Computed properties of TiNbGe4 (F222)

The starting structure is that of TiSi2 (Fddd), with Si replaced by Ge and half of the Ti replaced by Nb in one ordered arrangement.

How was it computed?
GPAW relaxed the cell in PBE, with GPAW's PBE PAW data sets, plane waves to 550 eV, Gaussian smearing of 0.1 eV. A copy was also relaxed with the machine-learned potential SevenNet-0.

Computing times, on virtual CPUs of a shared server
Method | k-points | One run
PBE (GPAW) | 9×9×9 | 2.4 min on 6 CPUs
SevenNet-0 | n/a | under 1 s on 1 CPU
One run is the wall time to compute the 6-atom cell from scratch, at fixed geometry with those k-points, plus any analysis of its bands, orbitals and charges, which differs between methods.

The density of states is a broadened average over interpolated bands, and can be 20% or more from the value at the Fermi level itself.

Where are the atoms?
The crystal is orthorhombic (F222). Its primitive cell in POSCAR format:
TiNbGe4
1.0
0 4.35 4.4432
2.5265 0 4.4432
2.5265 4.35 0
Ti Ge Nb
1 4 1
Direct
0.75 0.75 0.75
0.834 0.166 0.834
0.166 0.834 0.166
0.0883 0.4117 0.0883
0.4117 0.0883 0.4117
0.5 0.5 0.5

What does the calculation predict?
Property | PBE | SevenNet-0
Formation energy (eV/atom) | −0.386 | −0.427
Volume per atom (Å³) | 16.28 | 16.41
Bulk modulus (GPa) | n/a | 129
Density of states at E_F (states/eV per atom) | 0.36 | n/a

It has no band gap in PBE, and the states at the Fermi level are mainly Ti d and Nb d.

What is known of its stability?
At 0 K, SevenNet-0 finds no imaginary vibration in a supercell of 48 atoms.